Computed properties of Ca2In2S5 (P-3m1)

The starting structure is a calculated one, made by putting other elements into a structure from the Materials Project or the Crystallography Open Database and relaxing it with the learned potential PET-OMat.

The geometry is from HSE06+D3 (VASP, 450 eV cutoff) under symmetry constraints. Values from r2SCAN+D3(BJ) (our DFT code) and the machine-learned potential PET-MAD-S 1.6+D3(BJ) follow a separate relaxation.

Computing times, on virtual CPUs of a shared AMD EPYC server
Method | k-points | One run
HSE06+D3 (VASP) | 4×4×1 | not given
r2SCAN+D3(BJ) (our DFT code) | 7×7×2 | 28 s on 1 CPU
r2SCAN+D3(BJ)-ATM (our DFT code) | 7×7×2 | 18 s on 1 CPU
Hartree-Fock (our DFT code) | 4×4×1 | 59 s on 1 CPU
PET-MAD-S 1.6+D3(BJ) | n/a | under 1 s on 1 CPU
One run is the wall time to compute the 9-atom cell from scratch, at fixed geometry with those k-points, plus any analysis of its bands, orbitals and charges, which differs between methods. Semilocal runs correct the energies, forces and stresses of HSE06+D3 (VASP) for a coarse k-mesh, and a single run's time leaves them out.

The formation energy's elemental references include the S8 molecule. HSE06+D3 (VASP): In tests on layered crystals, this functional mostly had a layer's own lattice within 1%, but put the layers 2 to 3% too far apart. The HSE06+D3 k-mesh is coarse, which can put its gap about 0.05 eV off.

Property | HSE06+D3 | r2SCAN+D3(BJ) | PET-MAD-S 1.6+D3(BJ)
Band gap (eV) | 1.71 | 1.15 | n/a
Formation energy (eV/atom) | n/a | −1.578 | −1.588
Volume per atom (Å³) | 25.24 | 24.88 | 24.86
Bulk modulus (GPa) | n/a | n/a | 42

In HSE06+D3 the gap is direct; the valence edge is mainly S p; the conduction edge is mainly In s and S s. Hartree-Fock typically makes a semiconductor's gap 5.9 eV too wide. Hartree-Fock in our DFT code disagrees on the band gap, giving 8.12 eV. vdW-DF2 typically makes a semiconductor's gap 1.0 eV too narrow. VdW-DF2 in the program VASP disagrees on the band gap, giving 0.33 eV.

At 0 K, HSE06+D3 finds no imaginary vibration at the zone centre.

The crystal is trigonal (P-3m1). Its primitive cell in POSCAR format:
Ca2In2S5
1.0
-2.0078 -3.4776 0
4.0155 0 0
0 0 16.2639
S Ca In
5 2 2
Direct
0 0 0
0.3333 0.6667 0.4028
0.6667 0.3333 0.5972
0.3333 0.6667 0.8058
0.6667 0.3333 0.1942
0.3333 0.6667 0.1015
0.6667 0.3333 0.8985
0.3333 0.6667 0.6607
0.6667 0.3333 0.3393